Relaxed structures: Rb2AuI

In Rb2AuI, every I atom was replaced by Cl or Br. Each began in the structure of Rb2AuI, and the atoms and the lattice relaxed within its symmetry.

Rb2AuI (R3m), relaxed in PBEsol (VASP):
{"group": "R3m", "cell": {"a": 4.911, "c": 25.611}, "sites": [["Au", "3a", 0, 0, 0.5874], ["I", "3a", 0, 0, 0.7539], ["Rb", "3a", 0, 0, 0.1755], ["Rb", "3a", 0, 0, 0.9989]]}

Rb2AuI (R3m), relaxed in r2SCAN (VASP):
{"group": "R3m", "cell": {"a": 4.971, "c": 26.069}, "sites": [["Au", "3a", 0, 0, 0.4131], ["I", "3a", 0, 0, 0.2456], ["Rb", "3a", 0, 0, 0.0011], ["Rb", "3a", 0, 0, 0.8244]]}

Rb2AuCl (R3m), relaxed in PBEsol (VASP):
{"group": "R3m", "cell": {"a": 4.577, "c": 24.777}, "sites": [["Au", "3a", 0, 0, 0.4129], ["Cl", "3a", 0, 0, 0.2459], ["Rb", "3a", 0, 0, 0.8331], ["Rb", "3a", 0, 0, 0.9923]]}

Rb2AuCl (R3m), relaxed in r2SCAN (VASP):
{"group": "R3m", "cell": {"a": 4.632, "c": 25.055}, "sites": [["Au", "3a", 0, 0, 0.4131], ["Cl", "3a", 0, 0, 0.2457], ["Rb", "3a", 0, 0, 0.8332], ["Rb", "3a", 0, 0, 0.9922]]}

Rb2AuBr (R3m), relaxed in PBEsol (VASP):
{"group": "R3m", "cell": {"a": 4.718, "c": 25.083}, "sites": [["Au", "3a", 0, 0, 0.4128], ["Br", "3a", 0, 0, 0.2459], ["Rb", "3a", 0, 0, 0.8297], ["Rb", "3a", 0, 0, 0.9958]]}

Rb2AuBr (R3m), relaxed in r2SCAN (VASP):
{"group": "R3m", "cell": {"a": 4.774, "c": 25.43}, "sites": [["Au", "3a", 0, 0, 0.5869], ["Br", "3a", 0, 0, 0.7544], ["Rb", "3a", 0, 0, 0.0042], ["Rb", "3a", 0, 0, 0.1703]]}

Rb2AuBr (R3m), held on the lattice of Rb2AuI, relaxed in HSE06 (VASP):
{"group": "R3m", "cell": {"a": 5.046, "c": 26.424}, "sites": [["Au", "3a", 0, 0, 0.4133], ["Br", "3a", 0, 0, 0.2455], ["Rb", "3a", 0, 0, 0.8308], ["Rb", "3a", 0, 0, 0.9947]]}

Rb2AuBr (R3m), held on the lattice of Rb2AuI, relaxed in PBEsol (VASP):
{"group": "R3m", "cell": {"a": 4.911, "c": 25.611}, "sites": [["Au", "3a", 0, 0, 0.5872], ["Br", "3a", 0, 0, 0.7541], ["Rb", "3a", 0, 0, 0.0043], ["Rb", "3a", 0, 0, 0.1702]]}

Rb2AuBr (R3m), held on the lattice of Rb2AuI, relaxed in r2SCAN (VASP):
{"group": "R3m", "cell": {"a": 4.971, "c": 26.067}, "sites": [["Au", "3a", 0, 0, 0.4133], ["Br", "3a", 0, 0, 0.2455], ["Rb", "3a", 0, 0, 0.8298], ["Rb", "3a", 0, 0, 0.9956]]}
